Crystal record: SrCaCo4As4 (I422)

SrCaCo4As4 was built from SrCo2N2 (I4/mcm) by replacing 50% of the Sr by Ca in an ordered pattern, then replacing N by As.

How was it computed?
Our DFT code relaxed the cell in r2SCAN, with our DFT code's soft PAW datasets, plane waves to 500 eV, Gaussian smearing of 0.1 eV. That geometry also served for the hybrid HSE06 (our DFT code). A copy was also relaxed with PBEsol (our DFT code) and the machine-learned potential PET-OMat-S.

Computing times, on virtual CPUs of a shared Intel Xeon server
Method | k-points | One run
r2SCAN (our DFT code) | 7×7×7 | 2.8 min on 1 CPU
r2SCAN (VASP) | 7×7×7 | not given
PBEsol (our DFT code) | 7×7×7 | 1.7 min on 1 CPU
r2SCAN+rVV10 (our DFT code) | 7×7×7 | 2.1 min on 1 CPU
HSE06 (our DFT code) | 7×7×7 | 1.7 min on 12 CPUs
PET-OMat-S | n/a | under 1 s on 1 CPU
One run is the wall time to compute the 10-atom cell from scratch, at fixed geometry with those k-points, plus any analysis of its bands, orbitals and charges, which differs between methods.

The cell's proportions changed by 84% as it relaxed. A machine-learned potential finds that this structure, once disturbed, distorts and gains at least 240 meV per atom. The properties listed below are for a state with no moment on Co. HSE06 tends to make a metal's bands too wide and its moments too large, so a GGA is often nearer to measurement. The density of states is a broadened average over interpolated bands, and can be 20% or more from the value at the Fermi level itself.

Where are the atoms?
The crystal is tetragonal, I422 (No. 97), with a = 7.605 Å, c = 5.699 Å. Its sites are As 8j (0.329, 0.171, 1/4); Co 8j (0.122, 0.378, 1/4); Ca 2a (0, 0, 0); Sr 2b (0, 0, 1/2).

What does the calculation predict?
Property | Method and value
Formation energy (eV/atom) | r2SCAN gives −0.284, PBEsol gives −0.375, PET-OMat-S gives −0.307
Volume per atom (Å³) | r2SCAN gives 16.48, PBEsol gives 15.79, PET-OMat-S gives 18.45
Density of states at E_F (states/eV per atom) | r2SCAN gives 0.50, HSE06 gives 0.26, PBEsol gives 0.45

It has no band gap in r2SCAN, and the states at the Fermi level are mainly Co d. It has none in HSE06 either. The hybrid HSE06 in the program VASP has no result, as it failed a test of convergence.

What is known of its stability?
At 0 K, PET-OMat-S finds it unstable, with imaginary vibration at the zone centre (down to 127i cm⁻¹).